Relaxed structures: InAl2B2As5

One point defect at a time was put into InAl2B2As5: B vacancy (site 1 of 2); B vacancy (site 2 of 2); B-on-Al antisite (site 1 of 2). The perfect cell has 30 atoms. Its lattice was held, and the atoms relaxed.

InAl2B2As5 (P1), relaxed in r2SCAN:
30
Lattice="-1.471 -3.7882 5.1748 1.471 -7.5764 -5.1748 8.6223 1.8941 5.2211" pbc="T T T"
Al 2.874 -5.681 -1.991
As 0.538 -9.469 -1.4
As 0.538 -5.681 -1.4
B 6.124 -5.683 -0.972
Al 0.049 -7.575 -0.041
Al 0.049 -3.786 -0.041
As 4.262 -5.682 0.056
As 7.703 -5.684 0.404
B 3.821 -7.577 1.178
B 3.821 -3.789 1.178
As 1.788 -7.575 1.736
As 1.788 -3.787 1.736
As 1.788 0.001 1.736
In 7.264 -7.578 2.067
In 7.264 -3.79 2.067
As 4.847 -7.577 3.029
As 4.847 -3.789 3.029
As 4.847 -0.001 3.029
Al 1.403 -5.681 3.183
Al 1.403 -1.893 3.183
As -0.933 -5.681 3.774
B 4.653 -5.683 4.203
B 4.653 -1.895 4.203
Al -1.422 -3.786 5.134
As 2.791 -5.682 5.231
As 2.791 -1.894 5.231
As 6.232 -5.684 5.579
As 6.232 -1.895 5.579
B 2.35 -3.789 6.353
In 5.793 -3.79 7.242

InAl2B2As5 (P1), relaxed in PBEsol:
30
Lattice="-1.4633 -3.7633 5.1503 1.4633 -7.5265 -5.1503 8.6152 1.8816 5.2072" pbc="T T T"
Al 2.884 -5.643 -1.97
As 0.538 -9.406 -1.409
As 0.538 -5.643 -1.409
B 6.105 -5.646 -0.967
Al 0.041 -7.524 -0.033
Al 0.041 -3.761 -0.033
As 4.267 -5.645 0.078
As 7.678 -5.648 0.399
B 3.828 -7.527 1.173
B 3.828 -3.764 1.173
As 1.805 -7.525 1.72
As 1.805 -3.762 1.72
As 1.805 0.002 1.72
In 7.243 -7.529 2.071
In 7.243 -3.766 2.071
As 4.828 -7.528 3.029
As 4.828 -3.764 3.029
As 4.828 -0.001 3.029
Al 1.421 -5.643 3.18
Al 1.421 -1.88 3.18
As -0.925 -5.643 3.741
B 4.641 -5.646 4.183
B 4.641 -1.883 4.183
Al -1.422 -3.761 5.117
As 2.803 -5.645 5.229
As 2.803 -1.881 5.229
As 6.215 -5.648 5.549
As 6.215 -1.884 5.549
B 2.365 -3.764 6.324
In 5.779 -3.766 7.222

InAl2B2As5 (P1), relaxed in r2SCAN+D4:
30
Lattice="-1.4666 -3.7737 5.1571 1.4666 -7.5474 -5.1571 8.5974 1.8868 5.2035" pbc="T T T"
Al 2.867 -5.66 -1.983
As 0.538 -9.433 -1.396
As 0.538 -5.659 -1.396
B 6.105 -5.661 -0.97
Al 0.047 -7.546 -0.038
Al 0.047 -3.772 -0.038
As 4.25 -5.66 0.057
As 7.681 -5.662 0.402
B 3.81 -7.548 1.172
B 3.81 -3.775 1.172
As 1.783 -7.546 1.729
As 1.783 -3.773 1.729
As 1.783 0.001 1.729
In 7.242 -7.549 2.063
In 7.242 -3.775 2.063
As 4.831 -7.548 3.018
As 4.831 -3.774 3.018
As 4.831 -0.001 3.018
Al 1.4 -5.66 3.174
Al 1.4 -1.886 3.174
As -0.928 -5.659 3.761
B 4.639 -5.661 4.187
B 4.639 -1.888 4.187
Al -1.419 -3.772 5.119
As 2.784 -5.66 5.214
As 2.784 -1.887 5.214
As 6.214 -5.662 5.559
As 6.214 -1.888 5.559
B 2.344 -3.775 6.329
In 5.776 -3.775 7.22

A neutral B vacancy (site 1 of 2) in InAl2B2As5 (P1), 30-atom cell, relaxed in r2SCAN:
29
Lattice="-1.471 -3.7882 5.1748 1.471 -7.5764 -5.1748 8.6223 1.8941 5.2211" pbc="T T T"
Al 2.939 -5.637 -1.964
As 0.472 -9.451 -1.442
As 0.58 -5.666 -1.399
B 6.078 -5.637 -0.956
Al 0.161 -7.57 0.002
Al 0.056 -3.774 -0.031
As 4.27 -5.546 0.087
As 7.708 -5.672 0.34
B 3.832 -3.732 1.15
As 1.794 -3.789 1.726
As 2.106 -7.56 1.795
As 1.783 -0.006 1.765
In 7.095 -7.554 2.008
In 7.288 -3.816 2.077
As 4.646 -7.52 3.029
As 4.862 -3.805 3.008
As 4.795 -0.03 3.037
Al 1.423 -5.701 3.176
Al 1.388 -1.925 3.22
As -0.933 -5.684 3.748
B 4.614 -5.66 4.223
B 4.635 -1.98 4.188
Al -1.392 -3.779 5.128
As 2.796 -2.074 5.227
As 2.769 -5.669 5.262
As 6.265 -5.697 5.566
As 6.21 -1.906 5.574
B 2.338 -3.841 6.319
In 5.747 -3.801 7.26

A neutral B vacancy (site 1 of 2) in InAl2B2As5 (P1), 30-atom cell, relaxed in PBEsol:
29
Lattice="-1.4633 -3.7633 5.1503 1.4633 -7.5265 -5.1503 8.6152 1.8816 5.2072" pbc="T T T"
Al 2.953 -5.561 -1.966
As 0.472 -9.375 -1.436
As 0.585 -5.632 -1.413
B 6.053 -5.614 -0.956
Al 0.149 -7.509 0.039
Al 0.054 -3.75 -0.026
As 4.258 -5.525 0.115
As 7.684 -5.639 0.324
B 3.828 -3.704 1.152
As 2.192 -7.511 1.706
As 1.805 -3.761 1.726
As 1.794 -0.004 1.76
In 7.084 -7.5 2.032
In 7.262 -3.798 2.082
As 4.64 -7.482 3.023
As 4.837 -3.779 3.012
As 4.769 -0.033 3.039
Al 1.441 -5.702 3.144
Al 1.403 -1.905 3.241
As -0.923 -5.65 3.704
B 4.597 -5.625 4.205
B 4.627 -1.958 4.174
Al -1.384 -3.758 5.109
As 2.768 -5.64 5.247
As 2.811 -2.042 5.253
As 6.238 -5.658 5.531
As 6.198 -1.884 5.547
B 2.34 -3.822 6.293
In 5.726 -3.775 7.241

A neutral B vacancy (site 1 of 2) in InAl2B2As5 (P1), 30-atom cell, relaxed in r2SCAN+D4:
29
Lattice="-1.4666 -3.7737 5.1571 1.4666 -7.5474 -5.1571 8.5974 1.8868 5.2035" pbc="T T T"
Al 2.931 -5.612 -1.961
As 0.47 -9.414 -1.437
As 0.58 -5.645 -1.398
B 6.058 -5.621 -0.955
Al 0.165 -7.539 0.008
Al 0.054 -3.761 -0.029
As 4.253 -5.529 0.088
As 7.686 -5.652 0.336
B 3.819 -3.718 1.147
As 1.787 -3.772 1.721
As 2.117 -7.528 1.781
As 1.777 -0.007 1.758
In 7.072 -7.526 2.006
In 7.265 -3.801 2.071
As 4.628 -7.493 3.015
As 4.846 -3.79 2.998
As 4.778 -0.032 3.027
Al 1.421 -5.681 3.165
Al 1.385 -1.916 3.216
As -0.928 -5.664 3.731
B 4.601 -5.638 4.208
B 4.62 -1.971 4.173
Al -1.389 -3.768 5.112
As 2.762 -5.647 5.245
As 2.788 -2.057 5.217
As 6.25 -5.674 5.544
As 6.193 -1.898 5.554
B 2.33 -3.826 6.297
In 5.727 -3.787 7.237

A neutral B vacancy (site 2 of 2) in InAl2B2As5 (P1), 30-atom cell, relaxed in r2SCAN:
29
Lattice="-1.471 -3.7882 5.1748 1.471 -7.5764 -5.1748 8.6223 1.8941 5.2211" pbc="T T T"
Al 1.472 -7.711 -4.901
Al 2.865 -5.689 -1.983
As 0.529 -5.734 -1.401
As 0.433 -9.645 -1.265
As 6.416 -5.612 -0.775
Al 0.119 -7.645 -0.019
Al 0.052 -3.847 -0.017
As 4.108 -5.622 0.136
B 3.859 -7.522 1.234
B 3.809 -3.758 1.279
In 7.805 -6.954 1.717
As 1.836 -7.57 1.799
As 1.77 -3.774 1.81
As 1.874 -0.061 1.867
In 7.31 -4.088 1.961
As 5.126 -7.282 2.87
As 4.942 -0.204 2.998
As 4.919 -3.786 3.092
Al 1.411 -5.68 3.242
Al 1.331 -1.939 3.341
As -0.909 -5.689 3.894
B 4.71 -5.631 4.212
B 4.712 -1.925 4.269
As 2.83 -5.703 5.257
As 2.834 -1.912 5.3
As 6.275 -5.779 5.635
As 6.24 -1.761 5.695
B 2.4 -3.85 6.391
In 5.912 -3.791 7.286

A neutral B vacancy (site 2 of 2) in InAl2B2As5 (P1), 30-atom cell, relaxed in PBEsol:
29
Lattice="-1.4633 -3.7633 5.1503 1.4633 -7.5265 -5.1503 8.6152 1.8816 5.2072" pbc="T T T"
Al 1.395 -7.662 -4.819
Al 2.886 -5.644 -1.971
As 0.532 -5.693 -1.444
As 0.42 -9.614 -1.261
As 6.451 -5.565 -0.728
Al 0.129 -7.591 -0.038
Al 0.046 -3.83 -0.02
As 4.123 -5.577 0.157
B 3.87 -7.472 1.224
B 3.819 -3.726 1.272
As 1.854 -7.508 1.773
In 7.739 -6.952 1.758
As 1.785 -3.742 1.787
As 1.885 -0.06 1.847
In 7.291 -4.067 1.924
As 5.113 -7.225 2.871
As 4.925 -0.208 2.999
As 4.908 -3.755 3.083
Al 1.419 -5.633 3.236
Al 1.333 -1.923 3.335
As -0.91 -5.629 3.888
B 4.703 -5.58 4.191
B 4.699 -1.92 4.247
As 2.846 -5.662 5.247
As 2.842 -1.899 5.292
As 6.274 -5.731 5.588
As 6.221 -1.77 5.666
B 2.415 -3.82 6.359
In 5.901 -3.783 7.279

A neutral B vacancy (site 2 of 2) in InAl2B2As5 (P1), 30-atom cell, relaxed in r2SCAN+D4:
29
Lattice="-1.4666 -3.7737 5.1571 1.4666 -7.5474 -5.1571 8.5974 1.8868 5.2035" pbc="T T T"
Al 1.456 -7.682 -4.876
Al 2.857 -5.666 -1.977
As 0.527 -5.711 -1.4
As 0.428 -9.613 -1.26
As 6.404 -5.589 -0.77
Al 0.12 -7.615 -0.019
Al 0.05 -3.833 -0.014
As 4.099 -5.599 0.134
B 3.85 -7.495 1.227
B 3.8 -3.742 1.273
In 7.777 -6.929 1.716
As 1.832 -7.539 1.791
As 1.766 -3.759 1.802
In 7.289 -4.075 1.95
As 1.867 -0.061 1.859
As 5.114 -7.255 2.859
As 4.927 -0.202 2.988
As 4.906 -3.77 3.081
Al 1.406 -5.658 3.233
Al 1.324 -1.932 3.331
As -0.907 -5.665 3.883
B 4.698 -5.609 4.196
B 4.697 -1.919 4.254
As 2.824 -5.681 5.239
As 2.825 -1.905 5.281
As 6.26 -5.756 5.614
As 6.221 -1.754 5.677
B 2.393 -3.833 6.368
In 5.895 -3.778 7.264

A neutral B-on-Al antisite (site 1 of 2) in InAl2B2As5 (P1), 30-atom cell, relaxed in r2SCAN:
30
Lattice="-1.471 -3.7882 5.1748 1.471 -7.5764 -5.1748 8.6223 1.8941 5.2211" pbc="T T T"
Al 2.889 -5.714 -2.034
As 0.56 -5.674 -1.371
As 0.48 -9.671 -1.228
B 6.25 -5.688 -0.968
Al 0.054 -7.611 -0.024
As 4.337 -5.689 0.044
Al 0.03 -3.748 -0.029
As 7.978 -5.699 0.393
B 3.838 -7.562 1.187
B 3.829 -3.797 1.164
As 1.577 -0.016 1.578
As 1.791 -3.796 1.735
As 1.786 -7.554 1.764
In 7.321 -3.829 2.04
In 7.354 -7.563 2.072
As 4.906 -7.561 3.025
As 4.872 -3.801 3.007
As 4.783 -0.003 2.996
Al 1.337 -5.654 3.211
Al 1.315 -1.896 3.15
As -1.011 -5.487 3.928
B 4.664 -5.67 4.208
B 4.632 -1.899 4.184
B -1.393 -3.791 5.084
As 2.778 -5.685 5.217
As 2.749 -1.881 5.194
As 6.235 -5.66 5.613
As 6.202 -1.901 5.571
B 2.236 -3.794 6.304
In 5.776 -3.764 7.281

A neutral B-on-Al antisite (site 1 of 2) in InAl2B2As5 (P1), 30-atom cell, relaxed in PBEsol:
30
Lattice="-1.4633 -3.7633 5.1503 1.4633 -7.5265 -5.1503 8.6152 1.8816 5.2072" pbc="T T T"
Al 2.912 -5.684 -2.016
As 0.57 -5.632 -1.38
As 0.476 -9.614 -1.228
B 6.245 -5.649 -0.957
Al 0.051 -7.557 -0.02
Al 0.021 -3.726 -0.015
As 4.353 -5.652 0.066
As 7.973 -5.663 0.385
B 3.849 -7.511 1.184
B 3.838 -3.774 1.157
As 1.574 -0.016 1.547
As 1.807 -7.503 1.749
As 1.81 -3.773 1.722
In 7.304 -3.807 2.043
In 7.338 -7.509 2.073
As 4.894 -7.51 3.026
As 4.855 -3.777 3.006
As 4.753 -0.002 2.994
Al 1.326 -1.876 3.141
Al 1.345 -5.618 3.21
As -1.014 -5.446 3.906
B 4.653 -5.632 4.191
B 4.617 -1.889 4.162
B -1.395 -3.764 5.062
As 2.788 -5.647 5.214
As 2.755 -1.868 5.189
As 6.18 -1.892 5.542
As 6.22 -5.621 5.584
B 2.236 -3.768 6.273
In 5.755 -3.742 7.264

A neutral B-on-Al antisite (site 1 of 2) in InAl2B2As5 (P1), 30-atom cell, relaxed in r2SCAN+D4:
30
Lattice="-1.4666 -3.7737 5.1571 1.4666 -7.5474 -5.1571 8.5974 1.8868 5.2035" pbc="T T T"
Al 2.884 -5.693 -2.024
As 0.561 -5.652 -1.367
As 0.48 -9.634 -1.224
B 6.233 -5.666 -0.965
Al 0.053 -7.581 -0.021
As 4.327 -5.668 0.044
Al 0.029 -3.735 -0.025
As 7.956 -5.678 0.391
B 3.828 -7.533 1.181
B 3.818 -3.783 1.157
As 1.572 -0.016 1.572
As 1.786 -3.782 1.728
As 1.782 -7.525 1.757
In 7.299 -3.815 2.036
In 7.332 -7.532 2.067
As 4.892 -7.532 3.014
As 4.856 -3.786 2.996
As 4.767 -0.002 2.985
Al 1.312 -1.887 3.141
Al 1.333 -5.633 3.202
As -1.007 -5.467 3.914
B 4.65 -5.648 4.193
B 4.618 -1.892 4.168
B -1.389 -3.776 5.068
As 2.77 -5.662 5.2
As 2.741 -1.874 5.176
As 6.217 -5.638 5.592
As 6.184 -1.894 5.551
B 2.229 -3.78 6.28
In 5.758 -3.75 7.26
